Relaxed structures: Na6ZnSn2

Biaxial strain was applied to Na6ZnSn2 in the (010) plane. Positive strain is tensile. The atoms and the rest of the lattice relaxed, so that the only stress is the imposed one.

Na6ZnSn2 (C2/m), relaxed in LDA (SIESTA):
{"group": "C2/m", "cell": {"a": 9.726, "b": 5.306, "c": 9.038, "beta": 97.41}, "sites": [["Na", "4i", 0.0278, 0.5, 0.715], ["Na", "4i", 0.1732, 0, 0.598], ["Na", "4i", 0.1967, 0.5, 0.0598], ["Sn", "4i", 0.146, 0, 0.2543], ["Zn", "2a", 0, 0, 0]]}

Na6ZnSn2 (C2/m), -0.8% biaxial strain in the (010) plane, relaxed in r2SCAN (VASP):
{"group": "C2/m", "cell": {"a": 9.921, "b": 5.459, "c": 9.211, "beta": 97.99}, "sites": [["Na", "4i", 0.0264, 0.5, 0.7191], ["Na", "4i", 0.1735, 0, 0.5983], ["Na", "4i", 0.2002, 0.5, 0.0601], ["Sn", "4i", 0.1461, 0, 0.2518], ["Zn", "2a", 0, 0, 0]]}

Na6ZnSn2 (C2/m), -0.8% biaxial strain in the (010) plane, relaxed in PBEsol (VASP):
{"group": "C2/m", "cell": {"a": 9.891, "b": 5.449, "c": 9.141, "beta": 97.95}, "sites": [["Na", "4i", 0.0256, 0.5, 0.7134], ["Na", "4i", 0.1718, 0, 0.5981], ["Na", "4i", 0.1968, 0.5, 0.0585], ["Sn", "4i", 0.147, 0, 0.253], ["Zn", "2a", 0, 0, 0]]}

Na6ZnSn2 (C2/m), -0.8% biaxial strain in the (010) plane, relaxed in LDA (SIESTA):
{"group": "C2/m", "cell": {"a": 9.649, "b": 5.321, "c": 8.967, "beta": 97.43}, "sites": [["Na", "4i", 0.026, 0.5, 0.7113], ["Na", "4i", 0.172, 0, 0.6001], ["Na", "4i", 0.1946, 0.5, 0.057], ["Sn", "4i", 0.1469, 0, 0.2556], ["Zn", "2a", 0, 0, 0]]}

Na6ZnSn2 (C2/m), -1.6% biaxial strain in the (010) plane, relaxed in r2SCAN (VASP):
{"group": "C2/m", "cell": {"a": 9.841, "b": 5.471, "c": 9.136, "beta": 97.99}, "sites": [["Na", "4i", 0.0255, 0.5, 0.7155], ["Na", "4i", 0.1717, 0, 0.5996], ["Na", "4i", 0.2, 0.5, 0.0596], ["Sn", "4i", 0.1465, 0, 0.2532], ["Zn", "2a", 0, 0, 0]]}

Na6ZnSn2 (C2/m), -1.6% biaxial strain in the (010) plane, relaxed in PBEsol (VASP):
{"group": "C2/m", "cell": {"a": 9.811, "b": 5.466, "c": 9.067, "beta": 97.95}, "sites": [["Na", "4i", 0.024, 0.5, 0.71], ["Na", "4i", 0.1703, 0, 0.6002], ["Na", "4i", 0.1951, 0.5, 0.0562], ["Sn", "4i", 0.1478, 0, 0.2544], ["Zn", "2a", 0, 0, 0]]}

Na6ZnSn2 (C2/m), -1.6% biaxial strain in the (010) plane, relaxed in LDA (SIESTA):
{"group": "C2/m", "cell": {"a": 9.571, "b": 5.339, "c": 8.894, "beta": 97.43}, "sites": [["Na", "4i", 0.0237, 0.5, 0.7073], ["Na", "4i", 0.1701, 0, 0.6031], ["Na", "4i", 0.1923, 0.5, 0.0538], ["Sn", "4i", 0.1481, 0, 0.257], ["Zn", "2a", 0, 0, 0]]}

Na6ZnSn2 (C2/m), -2.4% biaxial strain in the (010) plane, relaxed in r2SCAN (VASP):
{"group": "C2/m", "cell": {"a": 9.761, "b": 5.492, "c": 9.062, "beta": 97.99}, "sites": [["Na", "4i", 0.0231, 0.5, 0.712], ["Na", "4i", 0.1698, 0, 0.5995], ["Na", "4i", 0.1994, 0.5, 0.0596], ["Sn", "4i", 0.1478, 0, 0.2543], ["Zn", "2a", 0, 0, 0]]}

Na6ZnSn2 (C2/m), -2.4% biaxial strain in the (010) plane, relaxed in PBEsol (VASP):
{"group": "C2/m", "cell": {"a": 9.731, "b": 5.482, "c": 8.994, "beta": 97.95}, "sites": [["Na", "4i", 0.022, 0.5, 0.7063], ["Na", "4i", 0.169, 0, 0.6026], ["Na", "4i", 0.193, 0.5, 0.0535], ["Sn", "4i", 0.1488, 0, 0.2558], ["Zn", "2a", 0, 0, 0]]}

Na6ZnSn2 (C2/m), -2.4% biaxial strain in the (010) plane, relaxed in LDA (SIESTA):
{"group": "C2/m", "cell": {"a": 9.493, "b": 5.36, "c": 8.822, "beta": 97.43}, "sites": [["Na", "4i", 0.0213, 0.5, 0.7039], ["Na", "4i", 0.1691, 0, 0.6056], ["Na", "4i", 0.1905, 0.5, 0.0511], ["Sn", "4i", 0.1492, 0, 0.2584], ["Zn", "2a", 0, 0, 0]]}

Na6ZnSn2 (C2/m), -2.4% biaxial strain in the (010) plane, other dimensions held, relaxed in r2SCAN (VASP):
{"group": "C2/m", "cell": {"a": 9.761, "b": 5.442, "c": 9.062, "beta": 97.99}, "sites": [["Na", "4i", 0.0244, 0.5, 0.713], ["Na", "4i", 0.1707, 0, 0.5993], ["Na", "4i", 0.1992, 0.5, 0.0599], ["Sn", "4i", 0.1473, 0, 0.2543], ["Zn", "2a", 0, 0, 0]]}

Na6ZnSn2 (C2/m), -2.4% biaxial strain in the (010) plane, other dimensions held, relaxed in PBEsol (VASP):
{"group": "C2/m", "cell": {"a": 9.731, "b": 5.431, "c": 8.994, "beta": 97.95}, "sites": [["Na", "4i", 0.0224, 0.5, 0.7068], ["Na", "4i", 0.1695, 0, 0.6023], ["Na", "4i", 0.1929, 0.5, 0.0539], ["Sn", "4i", 0.1487, 0, 0.2557], ["Zn", "2a", 0, 0, 0]]}

Na6ZnSn2 (C2/m), -2.4% biaxial strain in the (010) plane, other dimensions held, relaxed in LDA (SIESTA):
{"group": "C2/m", "cell": {"a": 9.493, "b": 5.305, "c": 8.822, "beta": 97.43}, "sites": [["Na", "4i", 0.0221, 0.5, 0.7043], ["Na", "4i", 0.1696, 0, 0.605], ["Na", "4i", 0.1902, 0.5, 0.0515], ["Sn", "4i", 0.1489, 0, 0.2583], ["Zn", "2a", 0, 0, 0]]}
